Relaxed structures: NbMoN2

Hydrostatic pressure was applied to NbMoN2. The atoms and the lattice relaxed at each pressure.

NbMoN2 (P3m1), unstable to distortion according to a learned potential, relaxed in PBEsol (Quantum ESPRESSO):
{"group": "P3m1", "cell": {"a": 3.09, "c": 5.945}, "sites": [["Mo", "1c", "2/3", "1/3", 0.5274], ["N", "1b", "1/3", "2/3", 0.3612], ["N", "1c", "2/3", "1/3", 0.8524], ["Nb", "1b", "1/3", "2/3", 0.029]]}

NbMoN2 (P3m1), at 4 GPa, relaxed in PBEsol (Quantum ESPRESSO):
{"group": "P3m1", "cell": {"a": 3.063, "c": 5.952}, "sites": [["Mo", "1c", "2/3", "1/3", 0.5284], ["N", "1b", "1/3", "2/3", 0.3602], ["N", "1c", "2/3", "1/3", 0.8518], ["Nb", "1b", "1/3", "2/3", 0.0296]]}

NbMoN2 (P3m1), at 8 GPa, relaxed in PBEsol (Quantum ESPRESSO):
{"group": "P3m1", "cell": {"a": 3.037, "c": 5.959}, "sites": [["Mo", "1c", "2/3", "1/3", 0.5293], ["N", "1b", "1/3", "2/3", 0.3592], ["N", "1c", "2/3", "1/3", 0.8512], ["Nb", "1b", "1/3", "2/3", 0.0302]]}

NbMoN2 (P3m1), at 12 GPa, relaxed in PBEsol (Quantum ESPRESSO):
{"group": "P3m1", "cell": {"a": 3.012, "c": 5.968}, "sites": [["Mo", "1c", "2/3", "1/3", 0.5303], ["N", "1b", "1/3", "2/3", 0.3583], ["N", "1c", "2/3", "1/3", 0.8506], ["Nb", "1b", "1/3", "2/3", 0.0308]]}
